Relaxed structures: SrScAg2

In SrScAg2, one Ag atom in 16 was replaced by Mg, In or Au. All runs used one cell of 32 atoms, in which the atoms and the lattice relaxed.

SrScAg2 (P4/mmm), relaxed in PBEsol:
{"group": "P4/mmm", "cell": {"a": 3.548, "c": 7.41}, "sites": [["Ag", "2h", 0.5, 0.5, 0.3019], ["Sc", "1b", 0, 0, 0.5], ["Sr", "1a", 0, 0, 0]]}

Mg substituting for Ag in SrScAg2 (P4/mmm), 1 in 16, relaxed in r2SCAN:
{"group": "I4mm", "cell": {"a": 10.217, "c": 15.002}, "sites": [["Ag", "2a", 0, 0, 0.3434], ["Ag", "2a", 0, 0, 0.652], ["Ag", "2a", 0, 0, 0.8507], ["Ag", "4b", 0, 0.5, 0.1514], ["Ag", "4b", 0, 0.5, 0.3495], ["Ag", "8c", 0.2435, 0.2435, 0.152], ["Ag", "8c", 0.2493, 0.2493, 0.8489], ["Mg", "2a", 0, 0, 0.1468], ["Sc", "8d", 0, 0.2488, 0.7489], ["Sc", "8d", 0, 0.2566, 0.2538], ["Sr", "8d", 0, 0.248, 0.5016], ["Sr", "8d", 0, 0.2551, 0.9963]]}

Mg substituting for Ag in SrScAg2 (P4/mmm), 1 in 16, relaxed in PBEsol:
{"group": "I4mm", "cell": {"a": 10.078, "c": 14.863}, "sites": [["Ag", "2a", 0, 0, 0.3441], ["Ag", "2a", 0, 0, 0.6517], ["Ag", "2a", 0, 0, 0.851], ["Ag", "4b", 0, 0.5, 0.1512], ["Ag", "4b", 0, 0.5, 0.3497], ["Ag", "8c", 0.244, 0.244, 0.1516], ["Ag", "8c", 0.2492, 0.2492, 0.8492], ["Mg", "2a", 0, 0, 0.1455], ["Sc", "8d", 0, 0.249, 0.749], ["Sc", "8d", 0, 0.2559, 0.2538], ["Sr", "8d", 0, 0.2481, 0.5016], ["Sr", "8d", 0, 0.2553, 0.9963]]}

In substituting for Ag in SrScAg2 (P4/mmm), 1 in 16, relaxed in r2SCAN:
{"group": "I4mm", "cell": {"a": 10.204, "c": 15.005}, "sites": [["Ag", "2a", 0, 0, 0.3475], ["Ag", "2a", 0, 0, 0.6521], ["Ag", "2a", 0, 0, 0.8477], ["Ag", "4b", 0, 0.5, 0.151], ["Ag", "4b", 0, 0.5, 0.3495], ["Ag", "8c", 0.2477, 0.2477, 0.1523], ["Ag", "8c", 0.2493, 0.2493, 0.8488], ["In", "2a", 0, 0, 0.1452], ["Sc", "8d", 0, 0.2504, 0.7495], ["Sc", "8d", 0, 0.2538, 0.2525], ["Sr", "8d", 0, 0.2484, 0.5007], ["Sr", "8d", 0, 0.2526, 0.9978]]}

In substituting for Ag in SrScAg2 (P4/mmm), 1 in 16, relaxed in PBEsol:
{"group": "I4mm", "cell": {"a": 10.067, "c": 14.858}, "sites": [["Ag", "2a", 0, 0, 0.3477], ["Ag", "2a", 0, 0, 0.6516], ["Ag", "2a", 0, 0, 0.8486], ["Ag", "4b", 0, 0.5, 0.1508], ["Ag", "4b", 0, 0.5, 0.3498], ["Ag", "8c", 0.2472, 0.2472, 0.1519], ["Ag", "8c", 0.2493, 0.2493, 0.8491], ["In", "2a", 0, 0, 0.1447], ["Sc", "8d", 0, 0.25, 0.7494], ["Sc", "8d", 0, 0.2538, 0.2525], ["Sr", "8d", 0, 0.2484, 0.5009], ["Sr", "8d", 0, 0.2527, 0.9977]]}

Au substituting for Ag in SrScAg2 (P4/mmm), 1 in 16, relaxed in r2SCAN:
{"group": "I4mm", "cell": {"a": 10.159, "c": 14.951}, "sites": [["Ag", "2a", 0, 0, 0.3527], ["Ag", "2a", 0, 0, 0.651], ["Ag", "2a", 0, 0, 0.8478], ["Ag", "4b", 0, 0.5, 0.1514], ["Ag", "4b", 0, 0.5, 0.3484], ["Ag", "8c", 0.2477, 0.2477, 0.651], ["Ag", "8c", 0.2499, 0.2499, 0.3485], ["Au", "2a", 0, 0, 0.1535], ["Sc", "8d", 0, 0.2461, 0.2481], ["Sc", "8d", 0, 0.2506, 0.7505], ["Sr", "8d", 0, 0.2475, 0.0015], ["Sr", "8d", 0, 0.251, 0.4993]]}

Au substituting for Ag in SrScAg2 (P4/mmm), 1 in 16, relaxed in PBEsol:
{"group": "I4mm", "cell": {"a": 10.026, "c": 14.811}, "sites": [["Ag", "2a", 0, 0, 0.3526], ["Ag", "2a", 0, 0, 0.6506], ["Ag", "2a", 0, 0, 0.8483], ["Ag", "4b", 0, 0.5, 0.151], ["Ag", "4b", 0, 0.5, 0.3488], ["Ag", "8c", 0.248, 0.248, 0.6507], ["Ag", "8c", 0.2498, 0.2498, 0.3489], ["Au", "2a", 0, 0, 0.1531], ["Sc", "8d", 0, 0.2468, 0.2483], ["Sc", "8d", 0, 0.2504, 0.7504], ["Sr", "8d", 0, 0.2478, 0.0013], ["Sr", "8d", 0, 0.2508, 0.4995]]}
